Relaxed structures from a DFT study of O on C's site in SiC (F-43m)

They can include metastable forms, forms that only their symmetry keeps from distorting, and reference structures, such as a clean host or a free molecule. Many lattices were held, and may come from another functional.

A supercell with the defect (31 C, 1 O and 32 Si atoms, charge +2), relaxed in r2SCAN:
64
Lattice="0 8.7081 0 -8.7081 0 0 0 0 8.7081" pbc="T T T"
Si -4.343 0.003 0.001
Si -2.186 2.176 0.001
Si -8.706 4.365 0.001
Si -6.532 6.522 0.001
O -7.621 1.088 1.089
C -3.266 1.088 1.089
C -5.456 3.252 1.097
C -1.077 3.252 1.081
C -7.621 5.442 1.089
C -3.266 5.442 1.089
C -5.456 7.631 1.081
C -1.077 7.631 1.098
Si -2.186 0.002 2.175
Si -4.343 2.176 2.175
Si -0.066 2.245 2.243
Si -6.532 4.365 2.175
Si -2.181 4.36 2.185
Si -8.706 6.522 2.175
Si -4.348 6.527 2.185
Si -6.463 8.642 2.244
C -5.456 1.096 3.254
C -1.077 1.079 3.254
C -7.612 3.252 3.254
C -3.268 3.263 3.265
C -5.445 5.44 3.265
C -1.088 5.443 3.265
C -7.629 7.631 3.254
C -3.265 7.621 3.265
Si -8.706 0.002 4.363
Si -6.532 2.176 4.363
Si -2.181 2.187 4.358
Si -4.352 4.356 4.355
Si -0.008 4.36 4.358
Si -6.521 6.527 4.358
Si -2.178 6.531 4.355
Si -4.348 8.7 4.358
C -7.621 1.088 5.443
C -3.266 1.088 5.443
C -5.445 3.263 5.442
C -1.088 3.263 5.445
C -7.621 5.442 5.443
C -3.266 5.442 5.443
C -5.445 7.621 5.445
C -1.088 7.621 5.442
Si -6.532 0.002 6.52
Si -8.706 2.176 6.52
Si -4.349 2.187 6.526
Si -6.521 4.36 6.526
Si -2.178 4.356 6.529
Si -4.352 6.531 6.529
Si -0.008 6.527 6.526
Si -2.181 8.7 6.526
C -5.456 1.08 7.633
C -1.077 1.096 7.633
C -7.629 3.252 7.633
C -3.265 3.263 7.622
C -5.445 5.443 7.622
C -1.087 5.44 7.622
C -7.612 7.632 7.633
C -3.268 7.621 7.622
Si -6.463 2.245 8.64
Si -0.066 8.642 8.64
Si -4.349 4.36 8.698
Si -2.181 6.527 8.698

A supercell with the defect (107 C, 1 O and 108 Si atoms, charge +2), relaxed in r2SCAN:
216
Lattice="0 13.0622 0 -13.0622 0 0 0 0 13.0622" pbc="T T T"
Si -8.692 0.002 0.001
Si -2.193 2.176 0.001
Si -13.061 4.371 0.001
Si -4.356 4.355 -0.001
Si -2.177 6.533 -0.001
Si -8.708 8.707 -0.001
Si -10.887 10.869 0.001
Si -6.529 10.885 -0.001
O -11.974 1.089 1.088
C -7.618 1.089 1.089
C -3.268 1.088 1.089
C -9.811 3.252 1.096
C -5.443 3.265 1.089
C -1.075 3.251 1.081
C -11.974 5.445 1.089
C -7.624 5.439 1.09
C -3.262 5.439 1.087
C -9.797 7.62 1.089
C -5.443 7.62 1.089
C -1.089 7.619 1.089
C -11.974 9.795 1.089
C -7.624 9.801 1.087
C -3.262 9.8 1.091
C -9.811 11.988 1.081
C -5.443 11.974 1.089
C -1.075 11.987 1.097
Si -2.194 0.001 2.176
Si -8.692 2.176 2.175
Si -4.36 2.179 2.178
Si -0.07 2.246 2.247
Si -10.886 4.371 2.175
Si -6.529 4.355 2.177
Si -2.186 4.363 2.186
Si -8.708 6.533 2.177
Si -4.354 6.532 2.179
Si -0.001 6.537 2.178
Si -10.884 8.702 2.178
Si -6.531 8.708 2.179
Si -2.178 8.706 2.178
Si -8.699 10.876 2.186
Si -4.356 10.885 2.178
Si 0.001 10.869 2.176
Si -10.816 12.992 2.247
Si -6.525 13.061 2.178
C -9.811 1.096 3.252
C -5.443 1.088 3.266
C -1.075 1.08 3.252
C -11.966 3.251 3.252
C -7.623 3.264 3.264
C -3.265 3.264 3.264
C -9.799 5.439 3.264
C -5.443 5.441 3.265
C -1.087 5.441 3.264
C -11.974 7.619 3.266
C -7.621 7.619 3.265
C -3.265 7.62 3.265
C -9.798 9.797 3.264
C -5.442 9.797 3.265
C -1.087 9.799 3.264
C -11.982 11.987 3.252
C -7.621 11.975 3.264
C -3.263 11.975 3.264
Si -4.356 -0.001 4.355
Si 0.001 0.001 4.371
Si -10.887 2.176 4.37
Si -6.529 2.178 4.354
Si -2.186 2.187 4.363
Si -8.707 4.355 4.355
Si -4.357 4.357 4.357
Si -0.009 4.363 4.363
Si -10.885 6.533 4.354
Si -6.531 6.532 4.355
Si -2.18 6.534 4.357
Si -8.705 8.705 4.357
Si -4.354 8.708 4.355
Si -0.001 8.706 4.355
Si -10.876 10.876 4.363
Si -6.528 10.882 4.357
Si -2.178 10.884 4.355
Si -8.699 13.053 4.363
C -11.974 1.088 5.445
C -7.624 1.09 5.439
C -3.262 1.086 5.439
C -9.799 3.264 5.44
C -5.443 3.265 5.442
C -1.087 3.264 5.442
C -11.972 5.439 5.439
C -7.621 5.441 5.441
C -3.265 5.442 5.442
C -9.798 7.619 5.442
C -5.443 7.619 5.442
C -1.088 7.62 5.442
C -11.976 9.8 5.439
C -7.62 9.797 5.442
C -3.265 9.798 5.442
C -9.798 11.975 5.442
C -5.442 11.974 5.442
C -1.087 11.975 5.44
Si -2.178 -0.001 6.533
Si -8.708 2.178 6.533
Si -4.354 2.179 6.531
Si -0.001 2.179 6.537
Si -10.884 4.355 6.533
Si -6.531 4.355 6.531
Si -2.18 4.357 6.534
Si -8.707 6.532 6.531
Si -4.355 6.532 6.532
Si -0.002 6.532 6.531
Si -10.883 8.708 6.531
Si -6.53 8.707 6.532
Si -2.178 8.708 6.532
Si -8.705 10.882 6.534
Si -4.354 10.884 6.532
Si -0.001 10.885 6.533
Si -10.884 13.061 6.537
Si -6.531 13.061 6.531
C -9.797 1.088 7.62
C -5.443 1.088 7.62
C -1.089 1.088 7.62
C -11.974 3.265 7.62
C -7.621 3.265 7.619
C -3.265 3.265 7.62
C -9.798 5.442 7.619
C -5.443 5.442 7.62
C -1.088 5.441 7.62
C -11.974 7.62 7.62
C -7.62 7.62 7.62
C -3.265 7.619 7.62
C -9.798 9.798 7.62
C -5.443 9.797 7.62
C -1.088 9.797 7.619
C -11.974 11.974 7.62
C -7.621 11.975 7.62
C -3.265 11.974 7.619
Si -8.708 0 8.706
Si -10.883 2.179 8.702
Si -6.53 2.179 8.707
Si -2.177 2.178 8.706
Si -8.705 4.357 8.705
Si -4.354 4.355 8.708
Si 0 4.355 8.706
Si -10.883 6.532 8.707
Si -6.53 6.532 8.707
Si -2.178 6.532 8.708
Si -8.707 8.708 8.708
Si -4.355 8.707 8.707
Si -0.002 8.708 8.708
Si -10.885 10.885 8.706
Si -6.531 10.884 8.708
Si -2.18 10.882 8.705
Si -4.354 13.061 8.708
Si -0.001 13.061 8.702
C -11.974 1.089 9.795
C -7.624 1.087 9.801
C -3.262 1.09 9.801
C -9.798 3.264 9.797
C -5.442 3.265 9.798
C -1.087 3.264 9.8
C -11.976 5.439 9.801
C -7.62 5.442 9.797
C -3.264 5.441 9.798
C -9.798 7.62 9.798
C -5.443 7.62 9.797
C -1.088 7.619 9.798
C -11.972 9.801 9.801
C -7.621 9.798 9.798
C -3.265 9.797 9.797
C -9.799 11.976 9.8
C -5.443 11.975 9.798
C -1.087 11.975 9.798
Si -10.886 0.002 10.869
Si -6.529 0 10.885
Si -13.061 2.176 10.869
Si -8.699 2.187 10.876
Si -4.356 2.178 10.885
Si -10.875 4.364 10.876
Si -6.528 4.357 10.882
Si -2.178 4.355 10.884
Si -8.705 6.534 10.882
Si -4.354 6.532 10.884
Si 0 6.533 10.885
Si -10.884 8.707 10.885
Si -6.531 8.708 10.884
Si -2.18 8.705 10.882
Si -8.707 10.884 10.884
Si -4.357 10.882 10.882
Si -0.009 10.876 10.876
Si -2.186 13.053 10.876
C -9.811 1.081 11.988
C -5.443 1.088 11.974
C -1.075 1.096 11.988
C -11.982 3.252 11.988
C -7.62 3.264 11.975
C -3.262 3.264 11.976
C -9.798 5.442 11.975
C -5.442 5.442 11.975
C -1.087 5.439 11.976
C -11.974 7.62 11.974
C -7.621 7.62 11.975
C -3.265 7.619 11.975
C -9.799 9.8 11.976
C -5.443 9.798 11.975
C -1.087 9.797 11.975
C -11.966 11.988 11.988
C -7.623 11.976 11.976
C -3.265 11.975 11.975
Si -10.815 2.247 12.992
Si -0.07 12.992 12.993
Si -6.525 2.179 13.061
Si -8.699 4.364 13.052
Si -10.883 6.537 13.06
Si -6.53 6.532 13.06
Si -4.354 8.708 13.06
Si -0.001 8.702 13.061
Si -2.186 10.876 13.053
Si -4.36 13.061 13.061

A supercell with the defect (31 C, 1 O and 32 Si atoms, charge +2), relaxed in HSE06 with r2SCAN's correction to the forces for the k-mesh:
64
Lattice="0 8.6873 0 -8.6873 0 0 0 0 8.6873" pbc="T T T"
Si -4.332 0.002 0
Si -2.182 2.172 0
Si -8.685 4.355 0
Si -6.516 6.506 0
O -7.601 1.087 1.089
C -3.259 1.085 1.087
C -5.443 3.244 1.095
C -1.074 3.244 1.078
C -7.602 5.429 1.087
C -3.259 5.429 1.087
C -5.444 7.614 1.078
C -1.074 7.614 1.095
Si -2.182 0.002 2.17
Si -4.332 2.172 2.17
Si -0.064 2.238 2.236
Si -2.175 4.349 2.18
Si -6.516 4.355 2.17
Si -8.685 6.506 2.17
Si -4.339 6.512 2.18
Si -6.449 8.623 2.236
C -5.443 1.094 3.246
C -1.074 1.076 3.245
C -7.594 3.244 3.246
C -7.611 7.614 3.246
C -3.26 3.255 3.257
C -5.432 5.427 3.257
C -1.085 5.43 3.257
C -3.257 7.602 3.257
Si -2.175 2.182 4.347
Si -4.341 4.346 4.344
Si -0.008 4.349 4.347
Si -6.506 6.512 4.347
Si -2.173 6.515 4.344
Si -4.338 8.679 4.347
Si -8.685 0.002 4.353
Si -6.516 2.172 4.353
C -7.602 1.085 5.43
C -3.259 1.085 5.431
C -5.432 3.255 5.429
C -1.085 3.255 5.432
C -7.602 5.429 5.431
C -3.259 5.429 5.43
C -5.432 7.602 5.432
C -1.085 7.602 5.429
Si -6.516 0.002 6.504
Si -8.685 2.172 6.504
Si -4.339 2.182 6.51
Si -6.506 4.349 6.51
Si -2.173 4.346 6.513
Si -4.341 6.515 6.513
Si -0.008 6.512 6.51
Si -2.175 8.679 6.51
C -5.444 1.076 7.615
C -1.074 1.094 7.615
C -7.611 3.244 7.615
C -3.258 3.255 7.604
C -5.432 5.43 7.604
C -1.085 5.427 7.604
C -7.594 7.614 7.615
C -3.26 7.602 7.604
Si -6.45 2.238 8.622
Si -0.065 8.623 8.621
Si -4.339 4.349 8.678
Si -2.175 6.512 8.677

A supercell with the defect (31 C, 1 O and 32 Si atoms, charge +2), relaxed in PBEsol with r2SCAN's correction to the forces for the k-mesh:
64
Lattice="0 8.7165 0 -8.7165 0 0 0 0 8.7165" pbc="T T T"
Si -4.346 0.002 0
Si -2.189 2.179 0
Si -8.714 4.37 0
Si -6.538 6.527 0
O -7.627 1.09 1.09
C -3.27 1.089 1.091
C -5.461 3.256 1.1
C -1.078 3.256 1.081
C -7.628 5.447 1.091
C -3.27 5.447 1.091
C -5.461 7.638 1.081
C -1.079 7.638 1.1
Si -2.189 0.002 2.177
Si -4.346 2.179 2.177
Si -0.065 2.246 2.244
Si -6.538 4.37 2.177
Si -2.182 4.363 2.187
Si -8.714 6.527 2.177
Si -4.353 6.534 2.187
Si -6.47 8.651 2.244
C -5.461 1.098 3.258
C -1.079 1.079 3.258
C -7.618 3.256 3.258
C -3.271 3.266 3.268
C -5.45 5.446 3.268
C -1.089 5.448 3.268
C -7.638 7.638 3.258
C -3.269 7.628 3.268
Si -8.714 0.002 4.369
Si -6.538 2.179 4.368
Si -2.182 2.19 4.361
Si -4.356 4.361 4.359
Si -0.008 4.363 4.361
Si -6.527 6.534 4.361
Si -2.18 6.537 4.359
Si -4.353 8.708 4.361
C -7.628 1.089 5.449
C -3.27 1.089 5.449
C -5.45 3.266 5.447
C -1.089 3.266 5.45
C -7.628 5.447 5.449
C -3.27 5.447 5.449
C -5.45 7.628 5.45
C -1.089 7.628 5.448
Si -6.538 0.002 6.525
Si -8.714 2.179 6.525
Si -4.353 2.19 6.532
Si -6.527 4.363 6.532
Si -2.18 4.361 6.535
Si -4.356 6.537 6.535
Si -0.008 6.534 6.532
Si -2.182 8.708 6.532
C -5.461 1.079 7.64
C -1.078 1.098 7.64
C -7.637 3.256 7.64
C -3.268 3.266 7.629
C -5.45 5.448 7.629
C -1.089 5.446 7.63
C -7.618 7.638 7.64
C -3.271 7.628 7.63
Si -6.471 2.246 8.65
Si -0.065 8.651 8.65
Si -4.353 4.363 8.706
Si -2.182 6.534 8.706
